Relaxed structures: IrRhCuSi

One point defect at a time was put into IrRhCuSi: Rh-on-Si antisite; Ir vacancy. The perfect cell has 32 atoms. Its lattice was held, and the atoms relaxed.

A neutral Rh-on-Si antisite in IrRhCuSi (F-43m), 32-atom cell, relaxed in r2SCAN:
{"group": "F-43m", "cell": {"a": 11.719}, "sites": [["Cu", "4c", 0.25, 0.25, 0.25], ["Cu", "4d", 0.25, 0.25, 0.75], ["Cu", "24f", 0, 0, 0.2432], ["Ir", "16e", 0.1233, 0.1233, 0.3767], ["Ir", "16e", 0.1295, 0.1295, 0.8705], ["Rh", "4a", 0, 0, 0], ["Rh", "16e", 0.1237, 0.1237, 0.6237], ["Rh", "16e", 0.1297, 0.1297, 0.1297], ["Si", "4b", 0, 0, 0.5], ["Si", "24g", 0.0003, 0.25, 0.25]]}

A neutral Rh-on-Si antisite in IrRhCuSi (F-43m), 32-atom cell, relaxed in PBEsol:
{"group": "F-43m", "cell": {"a": 11.691}, "sites": [["Cu", "4c", 0.25, 0.25, 0.25], ["Cu", "4d", 0.25, 0.25, 0.75], ["Cu", "24f", 0, 0, 0.2432], ["Ir", "16e", 0.1234, 0.1234, 0.3766], ["Ir", "16e", 0.1293, 0.1293, 0.8707], ["Rh", "4a", 0, 0, 0], ["Rh", "16e", 0.1238, 0.1238, 0.6238], ["Rh", "16e", 0.1296, 0.1296, 0.1296], ["Si", "4b", 0, 0, 0.5], ["Si", "24g", 0.0003, 0.25, 0.25]]}

A neutral Rh-on-Si antisite in IrRhCuSi (F-43m), 32-atom cell, relaxed in r2SCAN+SOC:
{"group": "F-43m", "cell": {"a": 11.722}, "sites": [["Cu", "4c", 0.25, 0.25, 0.25], ["Cu", "4d", 0.25, 0.25, 0.75], ["Cu", "24f", 0, 0, 0.2432], ["Ir", "16e", 0.1233, 0.1233, 0.3767], ["Ir", "16e", 0.1294, 0.1294, 0.8706], ["Rh", "4a", 0, 0, 0], ["Rh", "16e", 0.1237, 0.1237, 0.6237], ["Rh", "16e", 0.1298, 0.1298, 0.1298], ["Si", "4b", 0, 0, 0.5], ["Si", "24g", 0.0003, 0.25, 0.25]]}

A neutral Ir vacancy in IrRhCuSi (F-43m), 32-atom cell, relaxed in r2SCAN:
{"group": "F-43m", "cell": {"a": 11.719}, "sites": [["Cu", "16e", 0.1247, 0.1247, 0.1247], ["Cu", "16e", 0.1378, 0.1378, 0.6378], ["Ir", "4c", 0.25, 0.25, 0.25], ["Ir", "24f", 0, 0, 0.2529], ["Rh", "4a", 0, 0, 0], ["Rh", "4b", 0, 0, 0.5], ["Rh", "24g", 0.0021, 0.25, 0.25], ["Si", "16e", 0.124, 0.124, 0.376], ["Si", "16e", 0.124, 0.124, 0.876]]}

A neutral Ir vacancy in IrRhCuSi (F-43m), 32-atom cell, relaxed in PBEsol:
{"group": "F-43m", "cell": {"a": 11.691}, "sites": [["Cu", "16e", 0.1245, 0.1245, 0.1245], ["Cu", "16e", 0.1376, 0.1376, 0.6376], ["Ir", "4c", 0.25, 0.25, 0.25], ["Ir", "24f", 0, 0, 0.2528], ["Rh", "4a", 0, 0, 0], ["Rh", "4b", 0, 0, 0.5], ["Rh", "24g", 0.0026, 0.25, 0.25], ["Si", "16e", 0.1238, 0.1238, 0.3762], ["Si", "16e", 0.1248, 0.1248, 0.8752]]}

A neutral Ir vacancy in IrRhCuSi (F-43m), 32-atom cell, relaxed in r2SCAN+SOC:
{"group": "F-43m", "cell": {"a": 11.722}, "sites": [["Cu", "16e", 0.1246, 0.1246, 0.1246], ["Cu", "16e", 0.1377, 0.1377, 0.6377], ["Ir", "4c", 0.25, 0.25, 0.25], ["Ir", "24f", 0, 0, 0.2529], ["Rh", "4a", 0, 0, 0], ["Rh", "4b", 0, 0, 0.5], ["Rh", "24g", 0.0021, 0.25, 0.25], ["Si", "16e", 0.1239, 0.1239, 0.3761], ["Si", "16e", 0.1241, 0.1241, 0.8759]]}
